Crystal record: BaLuAuS2Te (Cmcm)

This crystal was derived from BaLaCuS2Te (Cmcm) by replacing La by Lu, then replacing Cu by Au.

Method
Structure relaxed by r2SCAN in the program VASP. Also run on that structure: the hybrid HSE06 (VASP). Relaxed separately: PBEsol (VASP).

Computing times, on virtual CPUs of a shared AMD EPYC server
Method | k-points | One run
r2SCAN (VASP) | 7×7×3 | not given
r2SCAN (GPAW) | 7×7×3 | 51 min on 8 CPUs
PBEsol (VASP) | 7×7×3 | not given
HSE06 (VASP) | 4×4×1 | not given
One run is the wall time to compute the 12-atom cell from scratch, at fixed geometry with those k-points, plus any analysis of its bands, orbitals and charges, which differs between methods.

A machine-learned potential finds that this structure, once disturbed, distorts and gains at least 19 meV per atom. Spin-orbit coupling is left out of the properties listed below, though the crystal holds Te. The formation energy's elemental references include the S8 molecule.

Structure
The crystal is orthorhombic (Cmcm). Its primitive cell in extended XYZ format, in Å:
12
Lattice="2.0541 -7.3891 0 2.0541 7.3891 0 0 0 10.9445" pbc="T T T"
S 2.054 -1.732 6.12
S 2.054 1.732 4.825
S 2.054 1.732 0.648
S 2.054 -1.732 10.297
Au 2.054 0.387 2.736
Au 2.054 -0.387 8.208
Te 2.054 5.929 2.736
Te 2.054 -5.929 8.208
Ba 2.054 -4.224 2.736
Ba 2.054 4.224 8.208
Lu 0 0 0
Lu 0 0 5.472

Stability
At 0 K, the machine-learned potential PET-MAD-S 1.6+D3(BJ) finds it unstable against strain.

Properties
Property | r2SCAN | HSE06 | PBEsol
Band gap (eV) | 0.98 | 1.39 | 0.51
Formation energy (eV/atom) | −1.603 | n/a | −1.411
Volume per atom (Å³) | 27.69 | n/a | 26.55
Harmonic-mean electron mass (m_e) | 0.653 | n/a | 0.567
Harmonic-mean hole mass (m_e) | 0.47 | n/a | 0.45

In r2SCAN the gap is nearly direct; the valence edge is mainly Te p and Au d; the conduction edge is mainly Lu d and Ba d.